Relaxed structures: InAl5Sb6

One point defect at a time was put into InAl5Sb6: Al vacancy (site 5 of 5); Sb vacancy (site 5 of 6). The perfect cell has 24 atoms. Its lattice was held, and the atoms relaxed.

A neutral Al vacancy (site 5 of 5) in InAl5Sb6 (Pm), 24-atom cell, relaxed in r2SCAN (VASP):
23
Lattice="-7.6429 4.4166 -0.0011 7.6429 4.4166 0.0011 -0.0015 -4.4166 -10.8119" pbc="T T T"
Al -3.822 -2.208 -10.81
In -0.021 0.023 -10.697
In -0.021 4.394 -10.697
Sb -3.878 2.208 -8.154
Sb 3.833 2.208 -8.11
Sb -0.081 0.114 -7.883
Sb -0.081 4.303 -7.883
Al 2.538 0.009 -7.218
Al 6.376 2.208 -7.162
Al 2.538 4.407 -7.218
Sb -1.215 2.208 -4.657
Sb 2.596 -0.003 -4.531
Sb 6.372 2.208 -4.469
Sb 2.596 4.419 -4.531
Al -2.5 0.047 -3.659
Al -6.339 2.208 -3.667
Al 1.294 2.208 -3.683
Al -2.5 4.369 -3.659
Sb 1.311 2.208 -0.978
Sb -2.623 4.405 -0.956
Sb 5.02 4.428 -0.955
Sb 1.355 6.625 -0.983
Al 3.813 2.208 -0.025

A neutral Al vacancy (site 5 of 5) in InAl5Sb6 (Pm), 24-atom cell, relaxed in PBEsol (VASP):
23
Lattice="-7.6175 4.4062 -0.0031 7.6175 4.4062 0.0031 -0.0044 -4.4062 -10.7774" pbc="T T T"
Al -3.806 2.203 -10.775
Al 3.81 2.203 -10.76
In -0.033 0.027 -10.621
In -0.033 4.379 -10.621
Sb -3.721 2.203 -8.072
Sb 3.806 2.203 -8.068
Sb -0.141 0.201 -7.807
Sb -0.141 4.205 -7.807
Al -1.252 -2.203 -7.167
Al -5.105 0.02 -7.223
Al 2.513 -0.02 -7.22
Sb -1.205 2.203 -4.791
Sb 2.583 0.004 -4.525
Sb 6.345 2.203 -4.468
Sb 2.583 4.402 -4.525
Al -2.481 0.071 -3.674
Al -6.322 2.203 -3.661
Al 1.261 2.203 -3.661
Al -2.481 4.336 -3.674
Sb -2.606 4.393 -0.969
Sb 5.012 4.419 -0.966
Sb 1.345 6.609 -0.972
Sb 1.304 2.203 -0.944

A neutral Al vacancy (site 5 of 5) in InAl5Sb6 (Pm), 24-atom cell, relaxed in LDA (CP2K):
23
Lattice="-7.5377 4.359 -0.0024 7.5377 4.359 0.0024 -0.0034 -4.359 -10.6641" pbc="T T T"
Al -3.762 2.179 -10.658
Al 3.771 2.179 -10.649
In -0.029 0.025 -10.521
In -0.029 4.334 -10.521
Sb -3.683 2.179 -7.985
Sb 3.766 2.179 -7.987
Sb -0.13 0.185 -7.735
Sb -0.13 4.174 -7.735
Al -1.244 -2.179 -7.09
Al -5.047 0.018 -7.145
Al 2.491 -0.018 -7.143
Sb -1.2 2.179 -4.703
Sb 2.553 0.003 -4.479
Sb 2.553 4.356 -4.479
Sb 6.277 2.179 -4.423
Al -2.463 0.061 -3.63
Al -6.257 2.179 -3.624
Al 1.252 2.179 -3.625
Al -2.463 4.298 -3.63
Sb -2.583 4.347 -0.955
Sb 4.955 4.371 -0.953
Sb 1.336 6.538 -0.968
Sb 1.301 2.179 -0.939

A neutral Sb vacancy (site 5 of 6) in InAl5Sb6 (Pm), 24-atom cell, spin-polarized, relaxed in r2SCAN (VASP):
23
Lattice="-7.6429 4.4166 -0.0011 7.6429 4.4166 0.0011 -0.0015 -4.4166 -10.8119" pbc="T T T"
In -0.064 0.075 -10.72
In -0.064 4.342 -10.72
Sb 3.803 2.208 -8.163
Sb -3.857 2.208 -8.09
Sb -0.162 0.139 -7.859
Sb -0.162 4.278 -7.859
Al 2.46 0.023 -7.289
Al 2.46 4.394 -7.289
Al 6.35 2.208 -7.195
Al -1.57 2.208 -6.532
Sb 2.582 -0.046 -4.591
Sb 2.582 4.463 -4.591
Sb 6.332 2.208 -4.522
Al -2.433 0.188 -3.89
Al -2.433 4.229 -3.89
Al -6.405 2.208 -3.664
Al 1.784 2.208 -3.433
Sb -2.596 4.37 -1.121
Sb 5.046 4.464 -1.12
Sb 1.376 6.625 -0.996
Sb 1.367 2.208 -0.809
Al -3.781 2.208 -0.056
Al -3.702 6.625 -0.064

A neutral Sb vacancy (site 5 of 6) in InAl5Sb6 (Pm), 24-atom cell, spin-polarized, relaxed in PBEsol (VASP):
23
Lattice="-7.6175 4.4062 -0.0031 7.6175 4.4062 0.0031 -0.0044 -4.4062 -10.7774" pbc="T T T"
In -0.082 0.09 -10.672
In -0.082 4.316 -10.672
Sb -3.843 2.203 -8.058
Sb 3.793 2.203 -8.139
Sb -0.197 0.173 -7.815
Sb -0.197 4.234 -7.815
Al 2.431 0.028 -7.283
Al 2.431 4.378 -7.283
Al 6.337 2.203 -7.174
Al -1.621 2.203 -6.391
Sb 2.582 -0.055 -4.583
Sb 2.582 4.461 -4.583
Sb 6.29 2.203 -4.505
Al -2.394 0.246 -3.94
Al -2.394 4.16 -3.94
Al 1.22 6.609 -3.657
Al 1.844 2.203 -3.375
Sb -2.58 4.349 -1.163
Sb 5.037 4.463 -1.16
Sb 1.372 6.609 -0.991
Sb 1.359 2.203 -0.748
Al -3.757 2.203 -0.062
Al -3.662 6.609 -0.081

A neutral Sb vacancy (site 5 of 6) in InAl5Sb6 (Pm), 24-atom cell, spin-polarized, relaxed in LDA (CP2K):
23
Lattice="-7.5377 4.359 -0.0024 7.5377 4.359 0.0024 -0.0034 -4.359 -10.6641" pbc="T T T"
In -0.068 0.082 -10.568
In -0.068 4.277 -10.568
Sb -3.795 2.179 -7.975
Sb 3.754 2.179 -8.048
Sb -0.171 0.151 -7.743
Sb -0.171 4.208 -7.743
Al 2.422 0.022 -7.197
Al 2.422 4.337 -7.197
Al 6.27 2.179 -7.099
Al -1.558 2.179 -6.389
Sb 2.553 -0.045 -4.531
Sb 6.237 2.179 -4.46
Sb 2.553 4.404 -4.531
Al -2.384 0.208 -3.853
Al -2.384 4.151 -3.853
Al -6.319 2.18 -3.626
Al 1.716 2.179 -3.39
Sb -2.56 4.309 -1.12
Sb 4.978 4.409 -1.118
Sb 1.363 6.538 -0.987
Sb 1.344 2.179 -0.776
Al -3.723 2.18 -0.053
Al -3.641 6.538 -0.073
